Monoclinic Hf3ZrSeTe7 from first principles

The starting structure is that of HfTe2 (P-3m1), with 1/4 of the Hf replaced by Zr and 1/8 of the Te replaced by Se in one ordered arrangement.

Our DFT code relaxed the cell in r2SCAN+D3(BJ), with our DFT code's soft PAW datasets, plane waves to 500 eV, Gaussian smearing of 0.1 eV. That geometry also served for the hybrid HSE06+D3(BJ) (our DFT code). A copy was also relaxed with rVV10 (our DFT code).

Computing times, on virtual CPUs of a shared Intel Xeon server
Method | k-points | One run
r2SCAN+D3(BJ) (our DFT code) | 7×7×7 | 5.6 min on 16 CPUs
r2SCAN+D3(BJ) (VASP) | 7×7×7 | not given
rVV10 (our DFT code) | 7×7×7 | 5.5 min on 16 CPUs
OFR2 (VASP) | 7×7×7 | not given
r2SCAN+rVV10 (our DFT code) | 7×7×7 | 5.4 min on 6 CPUs
HSE06+D3(BJ) (our DFT code) | 7×7×7 | 13 min on 16 CPUs
One run is the wall time to compute the 12-atom cell from scratch, at fixed geometry with those k-points, plus any analysis of its bands, orbitals and charges, which differs between methods.

HSE06+D3(BJ) tends to make a metal's bands too wide and its moments too large, so a GGA is often nearer to measurement. The density of states is a broadened average over interpolated bands, and can be 20% or more from the value at the Fermi level itself.

The crystal is monoclinic (Cm). Its primitive cell in POSCAR format:
Hf3ZrSeTe7
1.0
0 -3.9561 0
-7.537 1.978 0.1054
-1.501 1.978 -12.1637
Se Zr Te Hf
1 1 7 3
Direct
0.1128 0.3345 0.8912
0.5039 0.2519 0.7559
0.8708 0.6419 0.0996
0.6332 0.6148 0.6516
0.3681 0.8832 0.853
0.1307 0.8633 0.3981
0.8708 0.1395 0.602
0.6318 0.1165 0.147
0.3723 0.3914 0.3532
0.0027 0.0085 0.997
0.0021 0.5019 0.5024
0.5008 0.7526 0.249

Property | r2SCAN+D3(BJ) | HSE06+D3(BJ) | rVV10
Formation energy (eV/atom) | −1.067 | n/a | −0.837
Volume per atom (Å³) | 30.28 | n/a | 30.80
Density of states within 0.4 eV of E_F (states/eV per atom) | 0.20 | 0.13 | 0.29

It has no band gap in r2SCAN+D3(BJ), and the states at the Fermi level are mainly Hf d, Te p and Zr d. It has none in HSE06+D3(BJ) either.